Relaxed structures: InGa5P3Sb3

In InGa5P3Sb3, every Sb atom was replaced by As or Bi. Each began in the structure of InGa5P3Sb3, and the atoms and the lattice relaxed within its symmetry.

InGa5P3Sb3 (P3m1), relaxed in optPBE-vdW (VASP):
{"group": "P3m1", "cell": {"a": 4.206, "c": 20.853}, "sites": [["Ga", "1a", 0, 0, 0.5071], ["Ga", "1b", "1/3", "2/3", 0.1822], ["Ga", "1b", "1/3", "2/3", 0.6552], ["Ga", "1c", "2/3", "1/3", 0.3299], ["Ga", "1c", "2/3", "1/3", 0.8322], ["In", "1a", 0, 0, 0.9892], ["P", "1a", 0, 0, 0.8659], ["P", "1b", "1/3", "2/3", 0.5405], ["P", "1c", "2/3", "1/3", 0.2149], ["Sb", "1a", 0, 0, 0.3776], ["Sb", "1b", "1/3", "2/3", 0.0524], ["Sb", "1c", "2/3", "1/3", 0.703]]}

InGa5P3Sb3 (P3m1), relaxed in r2SCAN+SOC (our DFT code):
{"group": "P3m1", "cell": {"a": 4.14, "c": 20.514}, "sites": [["Ga", "1a", 0, 0, 0.5069], ["Ga", "1b", "1/3", "2/3", 0.1816], ["Ga", "1b", "1/3", "2/3", 0.6554], ["Ga", "1c", "2/3", "1/3", 0.3298], ["Ga", "1c", "2/3", "1/3", 0.8324], ["In", "1a", 0, 0, 0.9897], ["P", "1a", 0, 0, 0.866], ["P", "1b", "1/3", "2/3", 0.5404], ["P", "1c", "2/3", "1/3", 0.2146], ["Sb", "1a", 0, 0, 0.3776], ["Sb", "1b", "1/3", "2/3", 0.0525], ["Sb", "1c", "2/3", "1/3", 0.7032]]}

InGa5P3Sb3 (P3m1), relaxed in TPSSh (VASP):
{"group": "P3m1", "cell": {"a": 4.146, "c": 20.568}, "sites": [["Ga", "1a", 0, 0, 0.5067], ["Ga", "1b", "1/3", "2/3", 0.1826], ["Ga", "1b", "1/3", "2/3", 0.6552], ["Ga", "1c", "2/3", "1/3", 0.33], ["Ga", "1c", "2/3", "1/3", 0.8321], ["In", "1a", 0, 0, 0.9892], ["P", "1a", 0, 0, 0.8656], ["P", "1b", "1/3", "2/3", 0.5404], ["P", "1c", "2/3", "1/3", 0.2147], ["Sb", "1a", 0, 0, 0.3776], ["Sb", "1b", "1/3", "2/3", 0.053], ["Sb", "1c", "2/3", "1/3", 0.703]]}

InGa5P3As3 (P3m1), relaxed in r2SCAN (our DFT code):
{"group": "P3m1", "cell": {"a": 3.977, "c": 19.594}, "sites": [["As", "1a", 0, 0, 0.377], ["As", "1b", "1/3", "2/3", 0.0519], ["As", "1c", "2/3", "1/3", 0.7031], ["Ga", "1a", 0, 0, 0.5022], ["Ga", "1b", "1/3", "2/3", 0.1762], ["Ga", "1b", "1/3", "2/3", 0.6606], ["Ga", "1c", "2/3", "1/3", 0.3345], ["Ga", "1c", "2/3", "1/3", 0.8283], ["In", "1a", 0, 0, 0.9962], ["P", "1a", 0, 0, 0.8661], ["P", "1b", "1/3", "2/3", 0.54], ["P", "1c", "2/3", "1/3", 0.2139]]}

InGa5P3As3 (P3m1), relaxed in PBEsol (our DFT code):
{"group": "P3m1", "cell": {"a": 3.968, "c": 19.548}, "sites": [["As", "1a", 0, 0, 0.3771], ["As", "1b", "1/3", "2/3", 0.0518], ["As", "1c", "2/3", "1/3", 0.7032], ["Ga", "1a", 0, 0, 0.5023], ["Ga", "1b", "1/3", "2/3", 0.1763], ["Ga", "1b", "1/3", "2/3", 0.6606], ["Ga", "1c", "2/3", "1/3", 0.3344], ["Ga", "1c", "2/3", "1/3", 0.8286], ["In", "1a", 0, 0, 0.9959], ["P", "1a", 0, 0, 0.8662], ["P", "1b", "1/3", "2/3", 0.54], ["P", "1c", "2/3", "1/3", 0.2137]]}

InGa5P3As3 (P3m1), relaxed in optPBE-vdW (VASP):
{"group": "P3m1", "cell": {"a": 4.041, "c": 19.914}, "sites": [["As", "1a", 0, 0, 0.377], ["As", "1b", "1/3", "2/3", 0.0516], ["As", "1c", "2/3", "1/3", 0.7032], ["Ga", "1a", 0, 0, 0.5024], ["Ga", "1b", "1/3", "2/3", 0.1763], ["Ga", "1b", "1/3", "2/3", 0.6604], ["Ga", "1c", "2/3", "1/3", 0.3343], ["Ga", "1c", "2/3", "1/3", 0.8286], ["In", "1a", 0, 0, 0.996], ["P", "1a", 0, 0, 0.8663], ["P", "1b", "1/3", "2/3", 0.5401], ["P", "1c", "2/3", "1/3", 0.2139]]}

InGa5P3As3 (P3m1), relaxed in r2SCAN+SOC (our DFT code):
{"group": "P3m1", "cell": {"a": 3.977, "c": 19.593}, "sites": [["As", "1a", 0, 0, 0.377], ["As", "1b", "1/3", "2/3", 0.0519], ["As", "1c", "2/3", "1/3", 0.7031], ["Ga", "1a", 0, 0, 0.5022], ["Ga", "1b", "1/3", "2/3", 0.1762], ["Ga", "1b", "1/3", "2/3", 0.6606], ["Ga", "1c", "2/3", "1/3", 0.3345], ["Ga", "1c", "2/3", "1/3", 0.8283], ["In", "1a", 0, 0, 0.9962], ["P", "1a", 0, 0, 0.8661], ["P", "1b", "1/3", "2/3", 0.54], ["P", "1c", "2/3", "1/3", 0.2139]]}

InGa5P3As3 (P3m1), relaxed in TPSSh (VASP):
{"group": "P3m1", "cell": {"a": 3.986, "c": 19.653}, "sites": [["As", "1a", 0, 0, 0.3771], ["As", "1b", "1/3", "2/3", 0.0519], ["As", "1c", "2/3", "1/3", 0.7031], ["Ga", "1a", 0, 0, 0.5022], ["Ga", "1b", "1/3", "2/3", 0.1762], ["Ga", "1b", "1/3", "2/3", 0.6606], ["Ga", "1c", "2/3", "1/3", 0.3344], ["Ga", "1c", "2/3", "1/3", 0.8283], ["In", "1a", 0, 0, 0.9961], ["P", "1a", 0, 0, 0.8661], ["P", "1b", "1/3", "2/3", 0.5401], ["P", "1c", "2/3", "1/3", 0.2139]]}

InGa5P3Bi3 (P3m1), relaxed in PBEsol (our DFT code):
{"group": "P3m1", "cell": {"a": 4.169, "c": 21.079}, "sites": [["Bi", "1a", 0, 0, 0.3789], ["Bi", "1b", "1/3", "2/3", 0.054], ["Bi", "1c", "2/3", "1/3", 0.7043], ["Ga", "1a", 0, 0, 0.5092], ["Ga", "1b", "1/3", "2/3", 0.1854], ["Ga", "1b", "1/3", "2/3", 0.6517], ["Ga", "1c", "2/3", "1/3", 0.3264], ["Ga", "1c", "2/3", "1/3", 0.8344], ["In", "1a", 0, 0, 0.9853], ["P", "1a", 0, 0, 0.8654], ["P", "1b", "1/3", "2/3", 0.5402], ["P", "1c", "2/3", "1/3", 0.2147]]}

InGa5P3Bi3 (P3m1), relaxed in optPBE-vdW (VASP):
{"group": "P3m1", "cell": {"a": 4.258, "c": 21.52}, "sites": [["Bi", "1a", 0, 0, 0.3787], ["Bi", "1b", "1/3", "2/3", 0.0536], ["Bi", "1c", "2/3", "1/3", 0.7041], ["Ga", "1a", 0, 0, 0.5091], ["Ga", "1b", "1/3", "2/3", 0.1855], ["Ga", "1b", "1/3", "2/3", 0.6516], ["Ga", "1c", "2/3", "1/3", 0.3264], ["Ga", "1c", "2/3", "1/3", 0.8344], ["In", "1a", 0, 0, 0.9854], ["P", "1a", 0, 0, 0.8656], ["P", "1b", "1/3", "2/3", 0.5405], ["P", "1c", "2/3", "1/3", 0.215]]}

InGa5P3Bi3 (P3m1), relaxed in r2SCAN+SOC (our DFT code):
{"group": "P3m1", "cell": {"a": 4.191, "c": 21.133}, "sites": [["Bi", "1a", 0, 0, 0.3787], ["Bi", "1b", "1/3", "2/3", 0.0538], ["Bi", "1c", "2/3", "1/3", 0.7039], ["Ga", "1a", 0, 0, 0.5091], ["Ga", "1b", "1/3", "2/3", 0.185], ["Ga", "1b", "1/3", "2/3", 0.6519], ["Ga", "1c", "2/3", "1/3", 0.3268], ["Ga", "1c", "2/3", "1/3", 0.8341], ["In", "1a", 0, 0, 0.9858], ["P", "1a", 0, 0, 0.8653], ["P", "1b", "1/3", "2/3", 0.5404], ["P", "1c", "2/3", "1/3", 0.2151]]}

InGa5P3As3 (P3m1), held on the lattice of InGa5P3Sb3, relaxed in r2SCAN (our DFT code):
{"group": "P3m1", "cell": {"a": 4.142, "c": 20.507}, "sites": [["As", "1a", 0, 0, 0.3767], ["As", "1b", "1/3", "2/3", 0.0509], ["As", "1c", "2/3", "1/3", 0.7031], ["Ga", "1a", 0, 0, 0.5019], ["Ga", "1b", "1/3", "2/3", 0.1754], ["Ga", "1b", "1/3", "2/3", 0.6606], ["Ga", "1c", "2/3", "1/3", 0.3341], ["Ga", "1c", "2/3", "1/3", 0.8283], ["In", "1a", 0, 0, 0.9974], ["P", "1a", 0, 0, 0.8671], ["P", "1b", "1/3", "2/3", 0.5405], ["P", "1c", "2/3", "1/3", 0.214]]}

InGa5P3As3 (P3m1), held on the lattice of InGa5P3Sb3, relaxed in PBEsol (our DFT code):
{"group": "P3m1", "cell": {"a": 4.125, "c": 20.434}, "sites": [["As", "1a", 0, 0, 0.3767], ["As", "1b", "1/3", "2/3", 0.0507], ["As", "1c", "2/3", "1/3", 0.7033], ["Ga", "1a", 0, 0, 0.502], ["Ga", "1b", "1/3", "2/3", 0.1755], ["Ga", "1b", "1/3", "2/3", 0.6606], ["Ga", "1c", "2/3", "1/3", 0.334], ["Ga", "1c", "2/3", "1/3", 0.8286], ["In", "1a", 0, 0, 0.997], ["P", "1a", 0, 0, 0.8672], ["P", "1b", "1/3", "2/3", 0.5405], ["P", "1c", "2/3", "1/3", 0.2139]]}

InGa5P3As3 (P3m1), held on the lattice of InGa5P3Sb3, relaxed in optPBE-vdW (VASP):
{"group": "P3m1", "cell": {"a": 4.209, "c": 20.823}, "sites": [["As", "1a", 0, 0, 0.3766], ["As", "1b", "1/3", "2/3", 0.0505], ["As", "1c", "2/3", "1/3", 0.7032], ["Ga", "1a", 0, 0, 0.5021], ["Ga", "1b", "1/3", "2/3", 0.1755], ["Ga", "1b", "1/3", "2/3", 0.6605], ["Ga", "1c", "2/3", "1/3", 0.3339], ["Ga", "1c", "2/3", "1/3", 0.8286], ["In", "1a", 0, 0, 0.9971], ["P", "1a", 0, 0, 0.8673], ["P", "1b", "1/3", "2/3", 0.5406], ["P", "1c", "2/3", "1/3", 0.214]]}

InGa5P3As3 (P3m1), held on the lattice of InGa5P3Sb3, relaxed in r2SCAN+SOC (our DFT code):
{"group": "P3m1", "cell": {"a": 4.142, "c": 20.501}, "sites": [["As", "1a", 0, 0, 0.3767], ["As", "1b", "1/3", "2/3", 0.0508], ["As", "1c", "2/3", "1/3", 0.7031], ["Ga", "1a", 0, 0, 0.5019], ["Ga", "1b", "1/3", "2/3", 0.1754], ["Ga", "1b", "1/3", "2/3", 0.6606], ["Ga", "1c", "2/3", "1/3", 0.3341], ["Ga", "1c", "2/3", "1/3", 0.8283], ["In", "1a", 0, 0, 0.9974], ["P", "1a", 0, 0, 0.8671], ["P", "1b", "1/3", "2/3", 0.5405], ["P", "1c", "2/3", "1/3", 0.214]]}
